Relaxed structures: TaTiNbW4Cr

The Nb and Ti atoms of TaTiNbW4Cr were arranged in different patterns on the sites that they share. All patterns used one cell of 16 atoms with 4 of these sites, and the atoms and the lattice relaxed.

TaTiNbW4Cr (Cm), relaxed in r2SCAN+rVV10:
{"group": "Cm", "cell": {"a": 7.767, "b": 4.479, "c": 7.677, "beta": 109.61}, "sites": [["Cr", "2a", 0.0001, 0.5, 0.5005], ["Nb", "2a", 0.1229, 0.5, 0.8687], ["Ta", "2a", 0.0001, 0, 0.0001], ["Ti", "2a", 0.3795, 0, 0.1387], ["W", "2a", 0.1262, 0, 0.3783], ["W", "2a", 0.2475, 0, 0.7428], ["W", "2a", 0.252, 0.5, 0.2558], ["W", "2a", 0.3718, 0.5, 0.6152]]}

TaTiNbW4Cr (R-3m), R-3m order with 100% unlike pairs, relaxed in PBEsol:
{"group": "R-3m", "cell": {"a": 4.457, "c": 43.371}, "sites": [["Cr", "3a", 0, 0, 0], ["Cr", "3b", 0, 0, 0.5], ["Nb", "6c", 0, 0, 0.0618], ["Ta", "6c", 0, 0, 0.2495], ["Ti", "6c", 0, 0, 0.4399], ["W", "6c", 0, 0, 0.1263], ["W", "6c", 0, 0, 0.1866], ["W", "6c", 0, 0, 0.3137], ["W", "6c", 0, 0, 0.374]]}

TaTiNbW4Cr (R-3m), R-3m order with 100% unlike pairs, relaxed in r2SCAN+rVV10:
{"group": "R-3m", "cell": {"a": 4.483, "c": 43.366}, "sites": [["Cr", "3a", 0, 0, 0], ["Cr", "3b", 0, 0, 0.5], ["Nb", "6c", 0, 0, 0.4382], ["Ta", "6c", 0, 0, 0.2505], ["Ti", "6c", 0, 0, 0.0599], ["W", "6c", 0, 0, 0.126], ["W", "6c", 0, 0, 0.1862], ["W", "6c", 0, 0, 0.3134], ["W", "6c", 0, 0, 0.3738]]}

TaTiNbW4Cr (R-3m), R-3m order with 0% unlike pairs, relaxed in r2SCAN:
{"group": "R-3m", "cell": {"a": 4.49, "c": 43.582}, "sites": [["Cr", "6c", 0, 0, 0.2505], ["Nb", "6c", 0, 0, 0.1896], ["Ta", "3a", 0, 0, 0], ["Ta", "3b", 0, 0, 0.5], ["Ti", "6c", 0, 0, 0.3114], ["W", "6c", 0, 0, 0.0624], ["W", "6c", 0, 0, 0.1233], ["W", "6c", 0, 0, 0.3754], ["W", "6c", 0, 0, 0.4351]]}

TaTiNbW4Cr (R-3m), R-3m order with 0% unlike pairs, relaxed in PBEsol:
{"group": "R-3m", "cell": {"a": 4.455, "c": 43.425}, "sites": [["Cr", "6c", 0, 0, 0.2506], ["Nb", "6c", 0, 0, 0.1894], ["Ta", "3a", 0, 0, 0], ["Ta", "3b", 0, 0, 0.5], ["Ti", "6c", 0, 0, 0.3115], ["W", "6c", 0, 0, 0.0624], ["W", "6c", 0, 0, 0.1233], ["W", "6c", 0, 0, 0.3754], ["W", "6c", 0, 0, 0.4353]]}

TaTiNbW4Cr (R-3m), R-3m order with 0% unlike pairs, relaxed in r2SCAN+rVV10:
{"group": "R-3m", "cell": {"a": 4.477, "c": 43.482}, "sites": [["Cr", "6c", 0, 0, 0.2505], ["Nb", "6c", 0, 0, 0.1895], ["Ta", "3a", 0, 0, 0], ["Ta", "3b", 0, 0, 0.5], ["Ti", "6c", 0, 0, 0.3114], ["W", "6c", 0, 0, 0.0624], ["W", "6c", 0, 0, 0.1233], ["W", "6c", 0, 0, 0.3753], ["W", "6c", 0, 0, 0.4352]]}
